Relaxed structures: Ba2ZrTiO6

In Ba2ZrTiO6, every Ba atom was replaced by Ca, Sr or Pb. Each began in the structure of Ba2ZrTiO6, and the atoms and the lattice relaxed within its symmetry.

Ca2ZrTiO6 (Amm2), unstable to distortion according to a learned potential, relaxed in PBEsol (GPAW):
{"group": "Amm2", "cell": {"a": 7.83, "b": 5.619, "c": 5.876}, "sites": [["Ca", "4c", 0.2628, 0, 0.0705], ["O", "4c", 0.2618, 0, 0.4618], ["O", "4d", 0, 0.2277, 0.2085], ["O", "4e", 0.5, 0.2442, 0.2195], ["Ti", "2b", 0.5, 0, 0.5255], ["Zr", "2a", 0, 0, 0.4961]]}

Sr2ZrTiO6 (Amm2), unstable to distortion according to a learned potential, relaxed in PBEsol (GPAW):
{"group": "Amm2", "cell": {"a": 7.943, "b": 5.719, "c": 5.775}, "sites": [["O", "4c", 0.2614, 0, 0.4749], ["O", "4d", 0, 0.2398, 0.2266], ["O", "4e", 0.5, 0.2454, 0.7367], ["Sr", "4c", 0.2619, 0, 0.0223], ["Ti", "2b", 0.5, 0, 0.5256], ["Zr", "2a", 0, 0, 0.4954]]}

Sr2ZrTiO6 (Amm2), held on the lattice of Ba2ZrTiO6, relaxed in PBEsol (GPAW):
{"group": "Amm2", "cell": {"a": 8.082, "b": 5.834, "c": 5.866}, "sites": [["O", "4c", 0.2615, 0, 0.4734], ["O", "4d", 0, 0.2395, 0.2241], ["O", "4e", 0.5, 0.2437, 0.7298], ["Sr", "4c", 0.2618, 0, 0.0315], ["Ti", "2b", 0.5, 0, 0.5289], ["Zr", "2a", 0, 0, 0.4955]]}
